Relaxed structures: Zr6AlGa2N3

In Zr6AlGa2N3, every Al atom was replaced by Sc, Fe or In. Each began in the structure of Zr6AlGa2N3, and the atoms and the lattice relaxed within its symmetry.

Zr6AlGa2N3 (C2/m), relaxed in r2SCAN+rVV10:
{"group": "C2/m", "cell": {"a": 5.62, "b": 9.727, "c": 7.297, "beta": 104.83}, "sites": [["Al", "2a", 0, 0, 0], ["Ga", "4g", 0, 0.3336, 0], ["N", "2d", 0, 0.5, 0.5], ["N", "4h", 0, 0.1663, 0.5], ["Zr", "4i", 0.2273, 0, 0.6806], ["Zr", "8j", 0.2259, 0.3327, 0.6808]]}

Zr6ScGa2N3 (C2/m), relaxed in PBEsol:
{"group": "C2/m", "cell": {"a": 5.569, "b": 9.601, "c": 7.503, "beta": 103.46}, "sites": [["Ga", "4g", 0, 0.3339, 0], ["N", "2d", 0, 0.5, 0.5], ["N", "4h", 0, 0.1645, 0.5], ["Sc", "2a", 0, 0, 0], ["Zr", "4i", 0.2298, 0, 0.673], ["Zr", "8j", 0.217, 0.3286, 0.6747]]}

Zr6ScGa2N3 (C2/m), relaxed in r2SCAN+rVV10:
{"group": "C2/m", "cell": {"a": 5.598, "b": 9.657, "c": 7.569, "beta": 103.5}, "sites": [["Ga", "4g", 0, 0.3342, 0], ["N", "2d", 0, 0.5, 0.5], ["N", "4h", 0, 0.1644, 0.5], ["Sc", "2a", 0, 0, 0], ["Zr", "4i", 0.2305, 0, 0.6735], ["Zr", "8j", 0.2171, 0.3283, 0.6756]]}

Zr6ScGa2N3 (C2/m), relaxed in HSE06:
{"group": "C2/m", "cell": {"a": 5.592, "b": 9.669, "c": 7.648, "beta": 103.69}, "sites": [["Ga", "4g", 0, 0.3332, 0], ["N", "2d", 0, 0.5, 0.5], ["N", "4h", 0, 0.1638, 0.5], ["Sc", "2a", 0, 0, 0], ["Zr", "4i", 0.2292, 0, 0.6703], ["Zr", "8j", 0.2186, 0.3297, 0.6714]]}

Zr6ScGa2N3 (C2/m), relaxed in HSEsol:
{"group": "C2/m", "cell": {"a": 5.554, "b": 9.597, "c": 7.572, "beta": 103.63}, "sites": [["Ga", "4g", 0, 0.3336, 0], ["N", "2d", 0, 0.5, 0.5], ["N", "4h", 0, 0.164, 0.5], ["Sc", "2a", 0, 0, 0], ["Zr", "4i", 0.2296, 0, 0.6711], ["Zr", "8j", 0.218, 0.3293, 0.6725]]}

Zr6Ga2FeN3 (C2/m), spin-polarized, relaxed in PBEsol:
{"group": "C2/m", "cell": {"a": 5.579, "b": 9.666, "c": 7.136, "beta": 105.13}, "sites": [["Fe", "2a", 0, 0, 0], ["Ga", "4g", 0, 0.3326, 0], ["N", "2d", 0, 0.5, 0.5], ["N", "4h", 0, 0.1677, 0.5], ["Zr", "4i", 0.2262, 0, 0.6845], ["Zr", "8j", 0.2292, 0.3347, 0.6836]]}

Zr6Ga2FeN3 (C2/m), spin-polarized, relaxed in r2SCAN+rVV10:
{"group": "C2/m", "cell": {"a": 5.621, "b": 9.738, "c": 7.188, "beta": 105.1}, "sites": [["Fe", "2a", 0, 0, 0], ["Ga", "4g", 0, 0.3318, 0], ["N", "2d", 0, 0.5, 0.5], ["N", "4h", 0, 0.167, 0.5], ["Zr", "4i", 0.2278, 0, 0.6854], ["Zr", "8j", 0.2285, 0.3341, 0.6837]]}

Zr6Ga2FeN3 (C2/m), spin-polarized, relaxed in HSE06:
{"group": "C2/m", "cell": {"a": 5.62, "b": 9.732, "c": 7.234, "beta": 104.96}, "sites": [["Fe", "2a", 0, 0, 0], ["Ga", "4g", 0, 0.3318, 0], ["N", "2d", 0, 0.5, 0.5], ["N", "4h", 0, 0.1668, 0.5], ["Zr", "4i", 0.2269, 0, 0.682], ["Zr", "8j", 0.2268, 0.3338, 0.6802]]}

Zr6Ga2FeN3 (C2/m), spin-polarized, relaxed in HSEsol:
{"group": "C2/m", "cell": {"a": 5.583, "b": 9.668, "c": 7.17, "beta": 104.99}, "sites": [["Fe", "2a", 0, 0, 0], ["Ga", "4g", 0, 0.3317, 0], ["N", "2d", 0, 0.5, 0.5], ["N", "4h", 0, 0.1668, 0.5], ["Zr", "4i", 0.2272, 0, 0.6829], ["Zr", "8j", 0.227, 0.3338, 0.681]]}

Zr6InGa2N3 (C2/m), relaxed in PBEsol:
{"group": "C2/m", "cell": {"a": 5.609, "b": 9.704, "c": 7.38, "beta": 104.62}, "sites": [["Ga", "4g", 0, 0.3334, 0], ["In", "2a", 0, 0, 0], ["N", "2d", 0, 0.5, 0.5], ["N", "4h", 0, 0.1655, 0.5], ["Zr", "4i", 0.2285, 0, 0.675], ["Zr", "8j", 0.2231, 0.3315, 0.676]]}

Zr6InGa2N3 (C2/m), relaxed in r2SCAN+rVV10:
{"group": "C2/m", "cell": {"a": 5.645, "b": 9.767, "c": 7.394, "beta": 104.67}, "sites": [["Ga", "4g", 0, 0.3336, 0], ["In", "2a", 0, 0, 0], ["N", "2d", 0, 0.5, 0.5], ["N", "4h", 0, 0.1653, 0.5], ["Zr", "4i", 0.2291, 0, 0.6761], ["Zr", "8j", 0.223, 0.3312, 0.6774]]}

Zr6InGa2N3 (C2/m), relaxed in HSE06:
{"group": "C2/m", "cell": {"a": 5.636, "b": 9.744, "c": 7.417, "beta": 104.56}, "sites": [["Ga", "4g", 0, 0.3334, 0], ["In", "2a", 0, 0, 0], ["N", "2d", 0, 0.5, 0.5], ["N", "4h", 0, 0.1655, 0.5], ["Zr", "4i", 0.2281, 0, 0.6741], ["Zr", "8j", 0.2226, 0.3314, 0.6754]]}

Zr6InGa2N3 (C2/m), relaxed in HSEsol:
{"group": "C2/m", "cell": {"a": 5.598, "b": 9.68, "c": 7.361, "beta": 104.59}, "sites": [["Ga", "4g", 0, 0.3334, 0], ["In", "2a", 0, 0, 0], ["N", "2d", 0, 0.5, 0.5], ["N", "4h", 0, 0.1656, 0.5], ["Zr", "4i", 0.2283, 0, 0.6747], ["Zr", "8j", 0.2229, 0.3315, 0.6759]]}

Zr6InGa2N3 (C2/m), held on the lattice of Zr6AlGa2N3, relaxed in r2SCAN:
{"group": "C2/m", "cell": {"a": 5.635, "b": 9.751, "c": 7.313, "beta": 104.82}, "sites": [["Ga", "4g", 0, 0.3336, 0], ["In", "2a", 0, 0, 0], ["N", "2d", 0, 0.5, 0.5], ["N", "4h", 0, 0.1652, 0.5], ["Zr", "4i", 0.2297, 0, 0.6771], ["Zr", "8j", 0.2232, 0.331, 0.6784]]}

Zr6InGa2N3 (C2/m), held on the lattice of Zr6AlGa2N3, relaxed in PBEsol:
{"group": "C2/m", "cell": {"a": 5.585, "b": 9.668, "c": 7.282, "beta": 104.78}, "sites": [["Ga", "4g", 0, "1/3", 0], ["In", "2a", 0, 0, 0], ["N", "2d", 0, 0.5, 0.5], ["N", "4h", 0, 0.1653, 0.5], ["Zr", "4i", 0.2293, 0, 0.6765], ["Zr", "8j", 0.2235, 0.3313, 0.6774]]}

Zr6InGa2N3 (C2/m), held on the lattice of Zr6AlGa2N3, relaxed in r2SCAN+rVV10:
{"group": "C2/m", "cell": {"a": 5.621, "b": 9.725, "c": 7.296, "beta": 104.79}, "sites": [["Ga", "4g", 0, 0.3337, 0], ["In", "2a", 0, 0, 0], ["N", "2d", 0, 0.5, 0.5], ["N", "4h", 0, 0.1652, 0.5], ["Zr", "4i", 0.2298, 0, 0.6775], ["Zr", "8j", 0.2233, 0.331, 0.6788]]}

Zr6InGa2N3 (C2/m), held on the lattice of Zr6AlGa2N3, relaxed in HSE06:
{"group": "C2/m", "cell": {"a": 5.61, "b": 9.706, "c": 7.315, "beta": 104.73}, "sites": [["Ga", "4g", 0, 0.3335, 0], ["In", "2a", 0, 0, 0], ["N", "2d", 0, 0.5, 0.5], ["N", "4h", 0, 0.1655, 0.5], ["Zr", "4i", 0.2289, 0, 0.6756], ["Zr", "8j", 0.2232, 0.3313, 0.6769]]}

Zr6InGa2N3 (C2/m), held on the lattice of Zr6AlGa2N3, relaxed in HSEsol:
{"group": "C2/m", "cell": {"a": 5.572, "b": 9.647, "c": 7.27, "beta": 104.79}, "sites": [["Ga", "4g", 0, 0.3334, 0], ["In", "2a", 0, 0, 0], ["N", "2d", 0, 0.5, 0.5], ["N", "4h", 0, 0.1654, 0.5], ["Zr", "4i", 0.2292, 0, 0.6761], ["Zr", "8j", 0.2235, 0.3313, 0.6772]]}
